Relaxed structures: Sc3AlN4

In Sc3AlN4, one Al atom in 4 was replaced by Si or Ge. All runs used one cell of 32 atoms, in which the atoms and the lattice relaxed.

Sc3AlN4 (P2/m), relaxed in r2SCAN+D3(BJ)+SOC:
{"group": "P2/m", "cell": {"a": 5.384, "b": 3.099, "c": 10.272, "beta": 99.85}, "sites": [["Al", "2n", 0.1215, 0.5, 0.8742], ["N", "1a", 0, 0, 0], ["N", "1e", 0.5, 0.5, 0], ["N", "1f", 0, 0.5, 0.5], ["N", "1g", 0.5, 0, 0.5], ["N", "2m", 0.2413, 0, 0.7611], ["N", "2n", 0.2399, 0.5, 0.2445], ["Sc", "2m", 0.1238, 0, 0.3719], ["Sc", "2m", 0.3689, 0, 0.1189], ["Sc", "2n", 0.3748, 0.5, 0.6301]]}

Sc3AlN4 (P2/m), relaxed in HSE06:
{"group": "P2/m", "cell": {"a": 5.393, "b": 3.105, "c": 10.289, "beta": 99.87}, "sites": [["Al", "2n", 0.1214, 0.5, 0.874], ["N", "1a", 0, 0, 0], ["N", "1e", 0.5, 0.5, 0], ["N", "1f", 0, 0.5, 0.5], ["N", "1g", 0.5, 0, 0.5], ["N", "2m", 0.2417, 0, 0.7606], ["N", "2n", 0.2403, 0.5, 0.2447], ["Sc", "2m", 0.1236, 0, 0.3717], ["Sc", "2m", 0.3686, 0, 0.1187], ["Sc", "2n", 0.3748, 0.5, 0.6298]]}

Si substituting for Al in Sc3AlN4 (P2/m), 1 in 4, relaxed in r2SCAN:
32
Lattice="0 -6.2237 0 5.4041 3.1118 0.0051 -1.7917 -3.1118 10.1944" pbc="T T T"
N 3.023 -1.556 0.18
Sc 1.79 -3.106 1.199
Sc 1.79 -0.006 1.199
Al 4.594 1.556 1.291
Al 4.379 -1.556 1.522
N 0.786 -4.668 2.41
N 3.672 -3.144 2.459
N 0.858 -1.556 2.476
N 3.672 0.032 2.459
Sc -0.001 -6.229 3.809
Sc 2.717 -4.668 3.78
Sc -0.001 -3.107 3.809
Sc 2.68 -1.556 3.831
N -0.897 -7.78 5.11
N 1.792 -6.23 5.111
N 1.792 -3.105 5.111
N 4.498 -1.556 5.098
Sc 0.886 -4.668 6.421
Sc 3.6 -3.126 6.381
Sc 0.893 -1.556 6.411
Sc 3.6 0.014 6.381
N 2.758 -4.668 7.719
N 2.773 -1.556 7.713
N -0.099 -6.151 7.8
N -0.099 -3.184 7.8
Si -1.161 -4.668 8.796
Al -0.88 -7.78 8.908
Sc 1.826 -6.187 9.008
Sc 1.826 -3.149 9.008
N -1.66 -5.991 10.017
N -1.66 -3.345 10.017
N 0.852 -7.78 10.147

Si substituting for Al in Sc3AlN4 (P2/m), 1 in 4, relaxed in PBEsol:
32
Lattice="0 -6.183 0 5.373 3.0915 0.0099 -1.7724 -3.0915 10.1333" pbc="T T T"
N 2.977 -1.546 0.164
Sc 1.783 -3.084 1.203
Sc 1.783 -0.008 1.203
Al 4.543 1.546 1.279
Al 4.378 -1.546 1.484
N 0.804 -4.637 2.41
N 3.651 -3.12 2.451
N 0.862 -1.546 2.469
N 3.651 0.028 2.451
Sc 0.004 -6.188 3.788
Sc 2.703 -4.637 3.759
Sc 0.004 -3.086 3.788
Sc 2.675 -1.546 3.801
N -0.887 -7.729 5.081
N 1.785 -6.19 5.084
N 1.785 -3.084 5.084
N 4.478 -1.546 5.072
Sc 3.582 -3.104 6.343
Sc 3.582 0.012 6.343
Sc 0.89 -4.637 6.378
Sc 0.892 -1.546 6.378
N 2.74 -4.637 7.67
N 2.759 -1.546 7.668
N -0.094 -6.106 7.758
N -0.094 -3.169 7.758
Si -1.114 -4.637 8.74
Al -0.882 -7.729 8.867
Sc 1.821 -6.151 8.948
Sc 1.821 -3.123 8.948
N -1.648 -5.97 9.969
N -1.648 -3.305 9.969
N 0.876 -7.729 10.105

Si substituting for Al in Sc3AlN4 (P2/m), 1 in 4, relaxed in r2SCAN+D3(BJ)+SOC:
32
Lattice="0 -6.1958 0 5.3815 3.0979 0.0069 -1.781 -3.0979 10.1507" pbc="T T T"
N 3.001 -1.549 0.175
Sc 1.784 -3.091 1.197
Sc 1.784 -0.007 1.197
Al 4.566 1.549 1.283
Al 4.371 -1.549 1.502
N 0.789 -4.647 2.402
N 3.659 -3.129 2.447
N 3.659 0.031 2.447
N 0.855 -1.549 2.467
Sc 0.001 -6.201 3.792
Sc 2.706 -4.647 3.763
Sc 0.001 -3.093 3.792
Sc 2.674 -1.549 3.81
N -0.891 -7.745 5.088
N 1.786 -6.202 5.09
N 1.786 -3.092 5.09
N 4.482 -1.549 5.078
Sc 0.885 -4.647 6.393
Sc 3.587 -3.111 6.355
Sc 0.89 -1.549 6.387
Sc 3.587 0.014 6.355
N 2.75 -4.647 7.688
N 2.764 -1.549 7.682
N -0.097 -6.122 7.772
N -0.097 -3.171 7.772
Si -1.145 -4.647 8.76
Al -0.879 -7.745 8.876
Sc 1.82 -6.16 8.968
Sc 1.82 -3.133 8.968
N -1.654 -5.971 9.98
N -1.654 -3.323 9.98
N 0.857 -7.745 10.109

Si substituting for Al in Sc3AlN4 (P2/m), 1 in 4, relaxed in HSE06:
32
Lattice="0 -6.2061 0 5.389 3.103 0.0045 -1.788 -3.103 10.1676" pbc="T T T"
N 3.005 -1.552 0.173
Sc 1.785 -3.096 1.196
Sc 1.785 -0.007 1.196
Al 4.57 1.552 1.28
Al 4.368 -1.552 1.51
N 0.786 -4.655 2.406
N 3.657 -3.133 2.456
N 0.855 -1.552 2.471
N 3.657 0.03 2.456
Sc -0.003 -6.211 3.796
Sc 2.709 -4.655 3.772
Sc -0.003 -3.098 3.796
Sc 2.674 -1.552 3.82
N -0.894 -7.758 5.098
N 1.785 -6.213 5.098
N 1.785 -3.097 5.098
N 4.485 -1.552 5.085
Sc 0.883 -4.655 6.4
Sc 3.59 -3.116 6.365
Sc 0.89 -1.552 6.391
Sc 3.59 0.013 6.365
N 2.75 -4.655 7.697
N 2.764 -1.552 7.691
N -0.1 -6.128 7.782
N -0.1 -3.181 7.782
Si -1.147 -4.655 8.772
Al -0.887 -7.758 8.887
Sc 1.823 -6.171 8.983
Sc 1.823 -3.138 8.983
N -1.655 -5.979 9.99
N -1.655 -3.331 9.99
N 0.865 -7.758 10.131

Ge substituting for Al in Sc3AlN4 (P2/m), 1 in 4, relaxed in r2SCAN:
32
Lattice="0 -6.2325 0 5.4216 3.1162 0.0155 -1.778 -3.1162 10.2085" pbc="T T T"
N 2.981 -1.558 0.165
Sc 1.808 -3.119 1.221
Sc 1.808 0.003 1.221
Al 4.63 1.558 1.34
Al 4.429 -1.558 1.468
N 0.818 -4.674 2.44
N 3.701 -3.144 2.459
N 0.876 -1.558 2.492
N 3.701 0.027 2.459
Sc 0.012 -6.233 3.812
Sc 2.739 -4.674 3.789
Sc 0.012 -3.116 3.812
Sc 2.711 -1.558 3.828
N 1.813 -6.235 5.114
N 4.53 -4.674 5.125
N 1.813 -3.114 5.114
N 4.527 -1.558 5.119
Sc 0.908 -4.674 6.415
Sc 3.619 -3.131 6.392
Sc 0.908 -1.558 6.405
Sc 3.619 0.015 6.392
N 2.78 -4.674 7.74
N 2.746 -1.558 7.701
N -0.066 -6.207 7.787
N -0.066 -3.141 7.787
Ge -1.079 -4.674 8.836
Al -0.86 -7.791 8.928
Sc 1.842 -6.205 9.02
Sc 1.842 -3.144 9.02
N 0.832 -7.791 10.145
N -1.708 -6.07 10.124
N -1.708 -3.279 10.124

Ge substituting for Al in Sc3AlN4 (P2/m), 1 in 4, relaxed in PBEsol:
32
Lattice="0 -6.1942 0 5.388 3.0971 0.016 -1.766 -3.0971 10.1513" pbc="T T T"
N 2.93 -1.549 0.143
Sc 1.798 -3.096 1.226
Sc 1.798 -0.001 1.226
Al 4.551 1.549 1.318
Al 4.423 -1.549 1.432
N 0.829 -4.646 2.439
N 3.671 -3.118 2.452
N 0.871 -1.549 2.48
N 3.671 0.021 2.452
Sc 0.012 -6.196 3.791
Sc 2.718 -4.646 3.77
Sc 0.012 -3.095 3.791
Sc 2.699 -1.549 3.799
N 1.802 -6.196 5.086
N 4.502 -4.646 5.096
N 1.802 -3.095 5.086
N 4.5 -1.549 5.091
Sc 0.907 -4.646 6.374
Sc 3.596 -3.11 6.353
Sc 0.902 -1.549 6.371
Sc 3.596 0.013 6.353
N -0.06 -6.175 7.743
N 2.754 -4.646 7.688
N -0.06 -3.116 7.743
N 2.729 -1.549 7.657
Ge -1.037 -4.646 8.794
Al -0.872 -7.743 8.888
Sc 1.83 -6.171 8.959
Sc 1.83 -3.12 8.959
N 0.879 -7.743 10.124
N -1.698 -6.065 10.072
N -1.698 -3.226 10.072

Ge substituting for Al in Sc3AlN4 (P2/m), 1 in 4, relaxed in r2SCAN+D3(BJ)+SOC:
32
Lattice="0 -6.2052 0 5.3979 3.1026 0.0151 -1.7709 -3.1026 10.1666" pbc="T T T"
N 2.956 -1.551 0.157
Sc 1.801 -3.103 1.219
Sc 1.801 0.001 1.219
Al 4.591 1.551 1.329
Al 4.42 -1.551 1.447
N 0.817 -4.654 2.432
N 3.684 -3.128 2.446
N 3.684 0.025 2.446
N 0.87 -1.551 2.481
Sc 0.011 -6.207 3.795
Sc 2.725 -4.654 3.773
Sc 0.011 -3.101 3.795
Sc 2.702 -1.551 3.807
N 1.805 -6.207 5.093
N 4.51 -4.654 5.103
N 1.805 -3.101 5.093
N 4.507 -1.551 5.098
Sc 0.905 -4.654 6.388
Sc 3.603 -3.117 6.365
Sc 0.903 -1.551 6.381
Sc 3.603 0.014 6.365
N 2.768 -4.654 7.708
N 2.736 -1.551 7.671
N -0.066 -6.181 7.759
N -0.066 -3.127 7.759
Ge -1.063 -4.654 8.804
Al -0.864 -7.757 8.897
Sc 1.832 -6.179 8.979
Sc 1.832 -3.128 8.979
N 0.844 -7.757 10.114
N -1.703 -6.056 10.085
N -1.703 -3.252 10.085

Ge substituting for Al in Sc3AlN4 (P2/m), 1 in 4, relaxed in HSE06:
32
Lattice="0 -6.2165 0 5.4048 3.1082 0.0118 -1.7794 -3.1082 10.1844" pbc="T T T"
N 2.962 -1.554 0.155
Sc 1.799 -3.109 1.218
Sc 1.799 0.001 1.218
Al 4.591 1.554 1.324
Al 4.412 -1.554 1.461
N 0.812 -4.662 2.434
N 3.68 -3.133 2.455
N 0.868 -1.554 2.484
N 3.68 0.025 2.455
Sc 0.006 -6.218 3.8
Sc 2.725 -4.662 3.782
Sc 0.006 -3.106 3.8
Sc 2.699 -1.554 3.818
N 1.803 -6.219 5.101
N 4.512 -4.662 5.11
N 1.803 -3.106 5.101
N 4.508 -1.554 5.103
Sc 0.902 -4.662 6.395
Sc 3.605 -3.123 6.374
Sc 0.901 -1.554 6.388
Sc 3.605 0.014 6.374
N 2.767 -4.662 7.716
N 2.735 -1.554 7.68
N -0.068 -6.186 7.771
N -0.068 -3.139 7.771
Ge -1.07 -4.662 8.814
Al -0.871 -7.771 8.91
Sc 1.834 -6.19 8.995
Sc 1.834 -3.135 8.995
N 0.854 -7.771 10.139
N -1.7 -6.061 10.09
N -1.7 -3.264 10.09
